AgLi3H8N4 (I-4)

AgLi3H8N4 was built from NaLi3H8N4 (I-4) by replacing Na by Ag.

How was it computed?
We optimised the atoms and lattice with plane-wave PBEsol in VASP, keeping the symmetry. We then ran the hybrid HSE06@PBE (GPAW) on the result. For comparison we relaxed it with the machine-learned potential PET-OMAD-S.

Computing times, on virtual CPUs of a shared server
Method | k-points | One run
PBEsol (VASP) | 5×5×5 | not given
HSE06@PBE (GPAW) | 3×3×3 | 2.5 min on 2 CPUs
PET-OMAD-S | n/a | under 1 s on 1 CPU
One run is the wall time to compute the 16-atom cell from scratch, at fixed geometry with those k-points, plus any analysis of its bands, orbitals and charges, which differs between methods.

A machine-learned potential finds that this structure, once disturbed, distorts and gains at least 12 meV per atom. The HSE06@PBE k-mesh misses a band edge, which was reached by a step of 0.12 eV along the PBEsol bands.

What does the calculation predict?
Band gap (eV): PBEsol gives 1.76, HSE06@PBE gives 3.22
Formation energy (eV/atom): PBEsol gives −0.420, PET-OMAD-S gives −0.415
Volume per atom (Å³): PBEsol gives 8.24, PET-OMAD-S gives 8.38
Harmonic-mean electron mass (m_e): PBEsol gives 0.516

In PBEsol the gap is indirect; the valence edge is mainly N p and Ag d; the conduction edge is mainly N s and N p.

What is known of its stability?
At 0 K, PET-OMAD-S finds it unstable against strain.

Where are the atoms?
data_AgLi3H8N4
_symmetry_space_group_name_H-M 'I-4'
_symmetry_Int_Tables_number 82
_cell_length_a 4.875
_cell_length_b 4.875
_cell_length_c 11.098
_cell_angle_alpha 90
_cell_angle_beta 90
_cell_angle_gamma 90
loop_
_atom_site_label
_atom_site_fract_x
_atom_site_fract_y
_atom_site_fract_z
H1 0.4395 0.3086 0.1232
H2 0.2423 0.0656 0.1702
Li1 0 0 0
Li2 0 0.5 0.0182
N1 0.248 0.2248 0.1086
Ag1 0 0.5 0.25